Hexagonal TiNb5 from first principles

This crystal was modelled from Ti (P6/mmm) by replacing 83.3% of the Ti by Nb in an ordered pattern.

Method
The DFT code relaxed the cell in r2SCAN, with the DFT code's soft PAW datasets, plane waves to 500 eV, Gaussian smearing of 0.1 eV. A copy was also relaxed with the hybrid HSE06, PBEsol and the machine-learned potential PET-OMat-S.

Computing times, on virtual CPUs of a shared AMD EPYC server
Method | k-points | One run
r2SCAN | 10×10×7 | 44 s on 1 CPU
PBEsol | 10×10×7 | 37 s on 1 CPU
HSE06 | 8×8×6 | 52 s on 6 CPUs
HISS | 8×8×6 | 54 s on 6 CPUs
PET-OMat-S | n/a | under 1 s on 1 CPU
One run is the wall time to compute the 6-atom cell from scratch, at fixed geometry with those k-points, plus any analysis of its bands, orbitals and charges, which differs between methods.

A machine-learned potential finds that this structure, once disturbed, distorts and gains at least 173 meV per atom. HSE06 tends to make a metal's bands too wide and its moments too large, so a GGA is often nearer to measurement. The density of states is a broadened average over interpolated bands, and can be 20% or more from the value at the Fermi level itself.

Structure
The crystal is hexagonal (P-6m2). Its primitive cell in POSCAR format:
TiNb5
1.0
4.8415 0 0
-2.4207 4.1928 0
0 0 5.3593
Nb Ti
5 1
Direct
0 0 0.9986
0 0 0.5014
0.3333 0.6667 0.25
0.3333 0.6667 0.75
0.6667 0.3333 0.25
0.6667 0.3333 0.75

Properties
Property | r2SCAN | HSE06 | PBEsol | PET-OMat-S
Formation energy (eV/atom) | 0.162 | 0.172 | 0.175 | 0.184
Volume per atom (Å³) | 18.13 | 18.04 | 17.60 | 18.43
Density of states within 0.4 eV of E_F (states/eV per atom) | 1.09 | 0.89 | 1.15 | n/a

It has no band gap in r2SCAN, and the states at the Fermi level are mainly Nb d and Ti d. It has none in HSE06 or HISS either.

Stability
At 0 K, r2SCAN finds it unstable, with imaginary vibration at the zone centre (down to 128i cm⁻¹). In r2SCAN it is unstable against its elements.